Relaxed structures: Fe3CoPtNi

Biaxial strain was applied to Fe3CoPtNi in the (001) plane. Positive strain is tensile. The atoms and the rest of the lattice relaxed, so that the only stress is the imposed one.

Fe3CoPtNi (P4mm), -1% biaxial strain in the (001) plane, spin-polarized, relaxed in PBEsol (VASP):
{"group": "P4mm", "cell": {"a": 2.614, "c": 10.273}, "sites": [["Co", "1b", 0.5, 0.5, 0.5123], ["Fe", "1a", 0, 0, 0.3544], ["Fe", "1a", 0, 0, 0.6613], ["Fe", "1a", 0, 0, 0.9832], ["Ni", "1b", 0.5, 0.5, 0.8208], ["Pt", "1b", 0.5, 0.5, 0.1681]]}

Fe3CoPtNi (P4mm), -0.5% biaxial strain in the (001) plane, spin-polarized, relaxed in PBEsol (VASP):
{"group": "P4mm", "cell": {"a": 2.628, "c": 10.198}, "sites": [["Co", "1b", 0.5, 0.5, 0.5127], ["Fe", "1a", 0, 0, 0.3551], ["Fe", "1a", 0, 0, 0.6608], ["Fe", "1a", 0, 0, 0.9829], ["Ni", "1b", 0.5, 0.5, 0.8202], ["Pt", "1b", 0.5, 0.5, 0.1683]]}

Fe3CoPtNi (P4mm), +0.5% biaxial strain in the (001) plane, spin-polarized, relaxed in PBEsol (VASP):
{"group": "P4mm", "cell": {"a": 2.654, "c": 10.057}, "sites": [["Co", "1b", 0.5, 0.5, 0.5131], ["Fe", "1a", 0, 0, 0.3561], ["Fe", "1a", 0, 0, 0.6604], ["Fe", "1a", 0, 0, 0.9826], ["Ni", "1b", 0.5, 0.5, 0.8192], ["Pt", "1b", 0.5, 0.5, 0.1687]]}

Fe3CoPtNi (P4mm), +1% biaxial strain in the (001) plane, spin-polarized, relaxed in PBEsol (VASP):
{"group": "P4mm", "cell": {"a": 2.667, "c": 9.985}, "sites": [["Co", "1b", 0.5, 0.5, 0.5132], ["Fe", "1a", 0, 0, 0.3565], ["Fe", "1a", 0, 0, 0.6604], ["Fe", "1a", 0, 0, 0.9824], ["Ni", "1b", 0.5, 0.5, 0.8187], ["Pt", "1b", 0.5, 0.5, 0.1689]]}

Fe3CoPtNi (P4mm), +1% biaxial strain in the (001) plane, other dimensions held, spin-polarized, relaxed in PBEsol (VASP):
{"group": "P4mm", "cell": {"a": 2.667, "c": 10.127}, "sites": [["Co", "1b", 0.5, 0.5, 0.513], ["Fe", "1a", 0, 0, 0.356], ["Fe", "1a", 0, 0, 0.6602], ["Fe", "1a", 0, 0, 0.983], ["Ni", "1b", 0.5, 0.5, 0.8191], ["Pt", "1b", 0.5, 0.5, 0.1688]]}
